Relaxed structures: HfTaS2Se2

In a sheet of HfTaS2Se2, a fraction x of the Se atoms was replaced by Te. Every composition used one cell of 12 atoms with 4 of these sites, and the atoms and the in-plane lattice relaxed.

A sheet of Hf2Ta2S4TeSe3, relaxed in PBE (GPAW):
12
Lattice="0 -7.159 0 6.2179 3.5795 0 0 0 16.3729" pbc="T T F"
Te 5.221 1.79 6.285
Se 5.207 -1.79 6.552
S 2.03 -3.581 6.758
S 2.03 0.001 6.758
Ta 0.009 -7.132 8.203
Hf 3.085 -5.369 8.231
Ta 0.009 -3.606 8.203
Hf 3.104 -1.79 8.217
S 4.209 -3.578 9.655
S 4.209 -0.001 9.655
Se 0.977 -1.79 9.846
Se 0.998 -5.369 9.875

A sheet of HfTaS2TeSe, relaxed in PBE (GPAW):
12
Lattice="0 -7.1979 0 6.2484 3.599 0 0 0 16.4101" pbc="T T F"
Te 5.244 1.799 6.275
Se 5.252 -1.799 6.568
S 2.03 -3.597 6.77
S 2.03 -0.002 6.77
Ta 0 -3.599 8.205
Hf 3.124 -1.799 8.205
Ta 0 0 8.205
Hf 3.124 1.799 8.205
S 4.218 -3.597 9.64
S 4.218 -0.002 9.64
Se 0.996 -1.799 9.842
Te 1.004 -5.398 10.135

A sheet of Hf2Ta2S4Te3Se, relaxed in PBE (GPAW):
12
Lattice="0 -7.2141 0 6.2919 3.6071 0 0 0 16.4474" pbc="T T F"
Te 5.301 -1.804 6.338
Te 5.262 1.804 6.317
S 2.051 -3.603 6.82
S 2.051 -0.004 6.82
Ta 0.01 -3.577 8.249
Ta 0.01 -0.03 8.249
Hf 3.146 1.804 8.248
Hf 3.113 -1.804 8.263
S 4.255 -3.607 9.662
S 4.255 0 9.662
Se 1.017 -1.804 9.894
Te 0.99 -5.411 10.162

A sheet of HfTaS2Te2, relaxed in PBE (GPAW):
12
Lattice="0 -7.2377 0 6.326 3.6189 0 0 0 16.4847" pbc="T T F"
Te 5.314 -1.809 6.325
Te 5.314 1.809 6.325
S 2.054 -3.619 6.834
S 2.054 0 6.834
Ta 0 -3.619 8.242
Hf 3.163 -1.809 8.242
Ta 0 0 8.242
Hf 3.163 1.809 8.242
S 4.272 -3.619 9.651
S 4.272 0 9.651
Te 1.012 -5.428 10.159
Te 1.012 -1.809 10.159
